Relaxed structures: Ti3Ir2NiInAl2

Films of Ti3Ir2NiInAl2 with (010) faces were cut to different thicknesses. Each has the bulk's composition, and bare surfaces. Indices refer to the conventional cell of the ordered crystal (Amm2). On the hexagonal axes of the simpler crystal in which Al and In aren't told apart, (010) is of the type {10-10}. The in-plane lattice was held at the bulk's, and all atoms relaxed.

Ti3Ir2NiInAl2 (Amm2), relaxed in PBEsol:
{"group": "Amm2", "cell": {"a": 3.012, "b": 12.483, "c": 7.209}, "sites": [["Al", "4e", 0.5, 0.1349, 0.7514], ["In", "2b", 0.5, 0, 0.3545], ["Ir", "4e", 0.5, 0.1706, 0.11], ["Ni", "2a", 0, 0, 0.6421], ["Ti", "2a", 0, 0, 0.0014], ["Ti", "4d", 0, 0.1988, 0.4237]]}

Ti3Ir2NiInAl2 (Amm2), relaxed in r2SCAN+rVV10:
{"group": "Amm2", "cell": {"a": 3.033, "b": 12.484, "c": 7.213}, "sites": [["Al", "4e", 0.5, 0.1344, 0.7505], ["In", "2b", 0.5, 0, 0.3564], ["Ir", "4e", 0.5, 0.1702, 0.1097], ["Ni", "2a", 0, 0, 0.6427], ["Ti", "2a", 0, 0, 0.0018], ["Ti", "4d", 0, 0.1993, 0.4234]]}

The (010) surface of Ti3Ir2NiInAl2 (Amm2), 6.2 Å film, relaxed in r2SCAN:
9
Lattice="7.2287 0 0 0 3.0457 0 0 0 17.961" pbc="T T F"
Ti 0.802 0 6.554
Ir 2.803 1.523 7.008
Al 5.397 1.523 7.09
Ti 3.538 0 8.98
Ni 6.021 0 8.98
In 0.857 1.523 8.98
Al 5.397 1.523 10.871
Ir 2.803 1.523 10.953
Ti 0.802 0 11.407

The (010) surface of Ti3Ir2NiInAl2 (Amm2), 6.2 Å film, relaxed in PBEsol:
9
Lattice="7.2095 0 0 0 3.0121 0 0 0 17.961" pbc="T T F"
Ti 0.793 0 6.567
Ir 2.799 1.506 7.011
Al 5.383 1.506 7.081
Ti 3.527 0 8.98
Ni 6.003 0 8.98
In 0.866 1.506 8.98
Al 5.383 1.506 10.88
Ir 2.799 1.506 10.95
Ti 0.793 0 11.394

The (010) surface of Ti3Ir2NiInAl2 (Amm2), 6.2 Å film, relaxed in r2SCAN+rVV10:
9
Lattice="7.213 0 0 0 3.0331 0 0 0 17.961" pbc="T T F"
Ti 0.792 0 6.556
Ir 2.798 1.517 7.011
Al 5.389 1.517 7.083
Ti 3.534 0 8.98
Ni 6.009 0 8.98
In 0.86 1.517 8.98
Al 5.389 1.517 10.878
Ir 2.798 1.517 10.95
Ti 0.792 0 11.405

The (010) surface of Ti3Ir2NiInAl2 (Amm2), 12.5 Å film, relaxed in r2SCAN:
18
Lattice="7.2287 0 0 0 3.0457 0 0 0 24.2049" pbc="T T F"
Ti 0.725 0 6.625
Ir 2.789 1.523 7
Al 5.383 1.523 7.019
Ti 3.582 0 8.907
Ni 6.128 0 8.856
In 0.962 1.523 9.055
Al 5.438 1.523 10.603
Ir 2.828 1.523 11.106
Ti 0.586 0 11.539
Ti 4.2 0 12.666
Ir 6.442 1.523 13.099
Al 1.823 1.523 13.602
In 4.576 1.523 15.15
Ni 2.514 0 15.348
Ti 7.197 0 15.298
Al 1.769 1.523 17.186
Ir 6.404 1.523 17.205
Ti 4.34 0 17.58

The (010) surface of Ti3Ir2NiInAl2 (Amm2), 12.5 Å film, relaxed in PBEsol:
18
Lattice="7.2095 0 0 0 3.0121 0 0 0 24.2049" pbc="T T F"
Ti 0.737 0 6.634
Ir 2.787 1.506 7.011
Al 5.369 1.506 7.009
Ti 3.572 0 8.923
Ni 6.109 0 8.857
In 0.969 1.506 9.06
Al 5.415 1.506 10.614
Ir 2.814 1.506 11.115
Ti 0.575 0 11.528
Ti 4.18 0 12.677
Ir 6.419 1.506 13.09
Al 1.81 1.506 13.591
In 4.573 1.506 15.145
Ni 2.504 0 15.348
Ti 7.177 0 15.282
Al 1.764 1.506 17.196
Ir 6.391 1.506 17.194
Ti 4.342 0 17.57

The (010) surface of Ti3Ir2NiInAl2 (Amm2), 12.5 Å film, relaxed in r2SCAN+rVV10:
18
Lattice="7.213 0 0 0 3.0331 0 0 0 24.2049" pbc="T T F"
Ti 0.721 0 6.629
Ir 2.782 1.517 7.007
Al 5.371 1.517 7.016
Ti 3.576 0 8.915
Ni 6.115 0 8.859
In 0.962 1.517 9.059
Al 5.427 1.517 10.608
Ir 2.82 1.517 11.107
Ti 0.584 0 11.535
Ti 4.191 0 12.67
Ir 6.427 1.517 13.098
Al 1.821 1.517 13.597
In 4.569 1.517 15.146
Ni 2.508 0 15.346
Ti 7.183 0 15.29
Al 1.764 1.517 17.189
Ir 6.389 1.517 17.197
Ti 4.328 0 17.576

The (010) surface of Ti3Ir2NiInAl2 (Amm2), 18.7 Å film, relaxed in r2SCAN:
27
Lattice="7.2287 0 0 0 3.0457 0 0 0 30.4489" pbc="T T F"
Ti 0.731 0 6.617
Ir 2.799 1.523 6.992
Al 5.396 1.523 7.023
Ti 3.587 0 8.899
Ni 6.132 0 8.869
In 0.968 1.523 9.041
Al 5.414 1.523 10.61
Ir 2.823 1.523 11.104
Ti 0.562 0 11.51
Ti 4.177 0 12.711
Ir 6.435 1.523 13.094
Al 1.815 1.523 13.549
Ni 2.576 0 15.224
Ti 7.208 0 15.224
In 4.644 1.523 15.224
Al 1.815 1.523 16.899
Ir 6.435 1.523 17.355
Ti 4.177 0 17.738
Ti 0.562 0 18.939
Ir 2.823 1.523 19.345
Al 5.414 1.523 19.839
In 0.968 1.523 21.408
Ti 3.587 0 21.55
Ni 6.132 0 21.58
Al 5.396 1.523 23.425
Ir 2.799 1.523 23.457
Ti 0.731 0 23.832

The (010) surface of Ti3Ir2NiInAl2 (Amm2), 18.7 Å film, relaxed in PBEsol:
27
Lattice="7.2095 0 0 0 3.0121 0 0 0 30.4489" pbc="T T F"
Ti 0.74 0 6.635
Ir 2.794 1.506 7.008
Al 5.377 1.506 7.017
Ti 3.577 0 8.921
Ni 6.112 0 8.87
In 0.975 1.506 9.055
Al 5.395 1.506 10.625
Ir 2.814 1.506 11.114
Ti 0.556 0 11.509
Ti 4.161 0 12.73
Ir 6.411 1.506 13.09
Al 1.801 1.506 13.546
Ni 2.58 0 15.224
Ti 7.194 0 15.224
In 4.65 1.506 15.224
Al 1.801 1.506 16.903
Ir 6.411 1.506 17.359
Ti 4.161 0 17.719
Ti 0.556 0 18.94
Ir 2.814 1.506 19.335
Al 5.395 1.506 19.823
In 0.975 1.506 21.394
Ti 3.577 0 21.528
Ni 6.112 0 21.579
Ir 2.794 1.506 23.441
Al 5.377 1.506 23.432
Ti 0.74 0 23.814

The (010) surface of Ti3Ir2NiInAl2 (Amm2), 18.7 Å film, relaxed in r2SCAN+rVV10:
27
Lattice="7.213 0 0 0 3.0331 0 0 0 30.4489" pbc="T T F"
Ti 0.728 0 6.626
Ir 2.793 1.517 7.004
Al 5.384 1.517 7.025
Ti 3.58 0 8.913
Ni 6.117 0 8.877
In 0.967 1.517 9.05
Al 5.403 1.517 10.62
Ir 2.815 1.517 11.109
Ti 0.561 0 11.512
Ti 4.168 0 12.72
Ir 6.419 1.517 13.098
Al 1.81 1.517 13.551
Ni 2.575 0 15.224
Ti 7.194 0 15.224
In 4.637 1.517 15.224
Al 1.81 1.517 16.898
Ir 6.419 1.517 17.351
Ti 4.168 0 17.728
Ti 0.561 0 18.937
Ir 2.815 1.517 19.34
Al 5.403 1.517 19.829
In 0.967 1.517 21.398
Ti 3.58 0 21.535
Ni 6.117 0 21.572
Ir 2.793 1.517 23.444
Al 5.384 1.517 23.424
Ti 0.728 0 23.823
